Relaxed structures: VW3Ge2Si6

In VW3Ge2Si6, one Si atom in 18 (next to 1 Ge, 4 Si, 3 V and 2 W) was replaced by Ga or As. All runs used one cell of 36 atoms, in which the atoms and the lattice relaxed.

Ga substituting for Si (next to 1 Ge, 4 Si, 3 V and 2 W) in VW3Ge2Si6 (C2/m), 1 in 18, relaxed in PBEsol:
36
Lattice="3.9638 -6.8225 0.0033 -3.9638 -6.8225 -0.0033 -0.0078 0 -9.0789" pbc="T T T"
Si 1.303 -6.823 -9.052
Si 1.3 -11.369 -9.049
Si 1.3 -2.276 -9.049
W -0.028 -6.823 -6.854
W -0.005 -11.369 -6.814
Si -1.302 -9.099 -6.778
Ge 1.308 -9.082 -6.754
Ge -2.65 -6.823 -6.769
Si 2.672 -6.823 -6.781
Ge 1.308 -4.563 -6.754
Si -1.302 -4.546 -6.778
W -0.005 -2.276 -6.814
Si 1.3 -11.376 -4.566
Ga 1.329 -6.823 -4.564
Si 1.3 -2.269 -4.566
Si -1.29 -11.359 -4.513
V -0.027 -9.131 -4.54
V -3.927 -6.823 -4.54
Si -1.281 -6.823 -4.513
V -0.027 -4.514 -4.54
Si -1.29 -2.286 -4.513
W -0.003 -11.369 -2.264
Ge -1.325 -9.098 -2.31
Si 1.285 -9.084 -2.316
Si -2.67 -6.823 -2.305
Ge 2.646 -6.823 -2.307
Si 1.285 -4.561 -2.316
Ge -1.325 -4.547 -2.31
W -0.003 -2.276 -2.264
W -0.023 -6.823 -2.228
Si -1.313 -11.37 -0.029
W -0.001 -9.103 0
Si -1.317 -6.823 -0.025
W 3.963 -6.823 0.003
W -0.001 -4.542 0
Si -1.313 -2.275 -0.029

As substituting for Si (next to 1 Ge, 4 Si, 3 V and 2 W) in VW3Ge2Si6 (C2/m), 1 in 18, relaxed in PBEsol:
36
Lattice="3.952 -6.828 0.0033 -3.952 -6.828 -0.0033 -0.0078 0 -9.093" pbc="T T T"
Si 1.298 -11.381 -9.063
Si 1.289 -6.828 -9.064
Si 1.298 -2.275 -9.063
W -0.004 -11.382 -6.822
Si -1.291 -9.103 -6.786
Ge 1.309 -9.109 -6.781
Ge -2.642 -6.828 -6.777
W -0.004 -6.828 -6.834
Si 2.676 -6.828 -6.837
Si -1.291 -4.553 -6.786
Ge 1.309 -4.547 -6.781
W -0.004 -2.274 -6.822
Si 1.286 -11.384 -4.574
As 1.29 -6.828 -4.575
Si 1.286 -2.272 -4.574
Si -1.278 -11.316 -4.52
V 0.006 -9.085 -4.547
Si -1.365 -6.828 -4.512
V 0.006 -4.571 -4.547
Si -1.278 -2.34 -4.52
V -0.004 0 -4.545
W -0.006 -11.381 -2.271
Ge -1.315 -9.103 -2.316
Si 1.286 -9.109 -2.301
Si -2.669 -6.828 -2.31
W -0.007 -6.828 -2.262
Ge 2.649 -6.828 -2.267
Ge -1.315 -4.553 -2.316
Si 1.286 -4.547 -2.301
W -0.006 -2.275 -2.271
Si -1.306 -11.377 -0.03
W -0.003 -9.105 0
W -3.949 -6.828 -0.003
Si -1.312 -6.828 -0.031
W -0.003 -4.551 0
Si -1.306 -2.279 -0.03
